Relaxed structures: InGa3TeSe3

In InGa3TeSe3, one Se atom in 12 (site 6 of 6) was replaced by P, S or As. All runs used one cell of 32 atoms, in which the atoms and the lattice relaxed.

InGa3TeSe3 (P1), relaxed in rVV10:
32
Lattice="1.2933 4.0125 -6.8011 -1.2925 4.0137 6.802 16.6629 -2.0049 -0.1001" pbc="T T T"
Ga 2.591 4.004 -6.48
In 7.753 2.016 -4.354
Ga 10.37 2.016 -3.9
Ga 16.176 4.007 -3.589
Se 6.228 4.024 -3.464
Ga 1.959 1.997 -3.061
Ga 1.959 6.01 -3.061
Se 14.868 1.997 -2.715
Te 11.478 4.022 -2.483
Se 2.824 4 -1.731
In 7.103 0.012 -0.939
In 7.103 4.025 -0.938
Ga 9.713 0.01 -0.411
Ga 9.714 4.023 -0.41
Ga 15.53 2.001 -0.283
Ga 15.531 6.014 -0.282
Se 5.564 2.019 -0.071
Se 5.565 6.032 -0.07
Ga 1.298 4.005 0.321
Te 13.996 -0.008 0.651
Te 13.996 4.005 0.652
Se 10.601 2.016 0.895
Se 10.602 6.03 0.895
Se 2.155 1.994 1.664
Se 2.156 6.007 1.665
In 6.46 2.017 2.447
Ga 9.077 2.016 2.902
Ga 14.883 4.007 3.213
Se 4.935 4.025 3.338
Se 13.575 1.998 4.087
Te 10.185 4.023 4.319
Se 1.531 4.001 5.071

P substituting for Se (site 6 of 6) in InGa3TeSe3 (P1), 1 in 12, spin-polarized, relaxed in rVV10:
32
Lattice="1.2809 4.0137 -6.8075 -1.2633 4.015 6.8117 16.4162 -1.9707 -0.0969" pbc="T T T"
Ga 2.607 3.998 -6.501
In 7.555 1.924 -4.289
Ga 10.199 2.034 -3.901
Ga 15.946 4.047 -3.594
Se 6.159 4.046 -3.452
Ga 1.974 1.995 -3.079
Ga 1.982 6.01 -3.076
Se 14.647 2.037 -2.713
Te 11.327 4.039 -2.484
Se 2.843 3.998 -1.747
In 6.943 0.029 -1.061
In 6.971 4.043 -0.926
Ga 9.536 0.025 -0.403
Ga 9.584 4.04 -0.398
Ga 15.304 2.04 -0.281
Ga 15.317 6.052 -0.282
Se 5.494 2.028 -0.032
Se 5.503 6.065 -0.03
Ga 1.325 4.003 0.311
Te 13.775 0.03 0.655
Te 13.78 4.048 0.656
Se 10.464 2.029 0.901
Se 10.473 6.045 0.902
Se 2.181 1.994 1.653
Se 2.196 6 1.658
In 6.28 2.15 2.521
Ga 8.925 2.035 2.908
Ga 14.674 4.045 3.214
P 4.84 4.05 3.367
Se 13.371 2.04 4.096
Te 10.05 4.038 4.333
Se 1.581 3.999 5.056

S substituting for Se (site 6 of 6) in InGa3TeSe3 (P1), 1 in 12, relaxed in rVV10:
32
Lattice="1.2843 3.992 -6.7666 -1.2838 3.9912 6.7662 16.7258 -1.9948 -0.0654" pbc="T T T"
Ga 2.599 3.979 -6.45
In 7.752 1.99 -4.303
Ga 10.37 2.004 -3.855
Ga 16.242 3.983 -3.546
Se 6.226 4.006 -3.427
Ga 1.958 1.982 -3.054
Ga 1.958 5.978 -3.053
Se 14.93 1.984 -2.674
Te 11.497 4.004 -2.451
Se 2.831 3.978 -1.725
In 7.114 0.014 -0.936
In 7.127 4.005 -0.914
Ga 9.723 0.013 -0.396
Ga 9.734 4.004 -0.389
Ga 15.599 1.986 -0.25
Ga 15.61 5.976 -0.249
Se 5.57 2.013 -0.056
Se 5.571 5.998 -0.056
Ga 1.301 3.981 0.317
Te 14.057 -0.014 0.672
Te 14.054 3.982 0.671
Se 10.622 2.005 0.915
Se 10.621 6.003 0.915
Se 2.18 1.987 1.657
Se 2.183 5.969 1.658
In 6.469 2.027 2.463
Ga 9.087 2.012 2.911
Ga 14.958 3.98 3.219
S 5.11 4.004 3.37
Se 13.645 1.984 4.095
Te 10.22 4.004 4.321
Se 1.562 3.978 5.037

As substituting for Se (site 6 of 6) in InGa3TeSe3 (P1), 1 in 12, spin-polarized, relaxed in rVV10:
32
Lattice="1.2829 4.023 -6.8222 -1.2647 4.025 6.8269 16.4302 -1.9743 -0.0988" pbc="T T T"
Ga 2.599 4.009 -6.516
In 7.588 1.944 -4.306
Ga 10.229 2.041 -3.911
Ga 15.955 4.057 -3.601
Se 6.184 4.056 -3.461
Ga 1.969 2.002 -3.083
Ga 1.978 6.022 -3.08
Se 14.657 2.044 -2.717
Te 11.345 4.049 -2.486
Se 2.843 4.008 -1.75
In 6.965 0.028 -1.048
In 6.977 4.053 -0.928
Ga 9.559 0.025 -0.399
Ga 9.595 4.05 -0.398
Ga 15.312 2.046 -0.283
Ga 15.322 6.069 -0.284
Se 5.512 2.029 -0.03
Se 5.52 6.082 -0.028
Ga 1.321 4.013 0.31
Te 13.786 0.033 0.658
Te 13.792 4.059 0.66
Se 10.485 2.036 0.899
Se 10.496 6.056 0.902
Se 2.171 1.997 1.654
Se 2.183 6.017 1.66
In 6.311 2.14 2.518
Ga 8.953 2.039 2.913
Ga 14.681 4.057 3.222
As 4.738 4.061 3.348
Se 13.381 2.046 4.106
Te 10.065 4.048 4.342
Se 1.569 4.009 5.067
